Relaxed structures: YScO3

Biaxial strain was applied to YScO3 in the (001) plane. Positive strain is tensile. The atoms and the rest of the lattice relaxed, so that the only stress is the imposed one.

YScO3 (Pnma), +1.5% biaxial strain in the (001) plane, relaxed in PBE (VASP):
{"group": "Pnma", "cell": {"a": 5.827, "b": 8.114, "c": 5.39}, "sites": [["O", "4c", 0.059, 0.25, 0.6319], ["O", "8d", 0.1953, 0.0707, 0.1913], ["Sc", "4b", 0, 0, 0.5], ["Y", "4c", 0.0642, 0.75, 0.9763]]}

YScO3 (Pnma), +3% biaxial strain in the (001) plane, relaxed in PBE (VASP):
{"group": "Pnma", "cell": {"a": 5.913, "b": 8.234, "c": 5.327}, "sites": [["O", "4c", 0.0587, 0.25, 0.6323], ["O", "8d", 0.1965, 0.0721, 0.1914], ["Sc", "4b", 0, 0, 0.5], ["Y", "4c", 0.0667, 0.75, 0.9729]]}

YScO3 (Pnma), +4.5% biaxial strain in the (001) plane, relaxed in PBE (VASP):
{"group": "Pnma", "cell": {"a": 6.0, "b": 8.353, "c": 5.262}, "sites": [["O", "4c", 0.0577, 0.25, 0.6326], ["O", "8d", 0.1976, 0.0735, 0.1918], ["Sc", "4b", 0, 0, 0.5], ["Y", "4c", 0.0694, 0.75, 0.9693]]}

YScO3 (Pnma), +4.5% biaxial strain in the (001) plane, other dimensions held, relaxed in PBE (VASP):
{"group": "Pnma", "cell": {"a": 6.0, "b": 8.353, "c": 5.454}, "sites": [["O", "4c", 0.0606, 0.25, 0.6361], ["O", "8d", 0.1982, 0.0735, 0.197], ["Sc", "4b", 0, 0, 0.5], ["Y", "4c", 0.0632, 0.75, 0.9729]]}
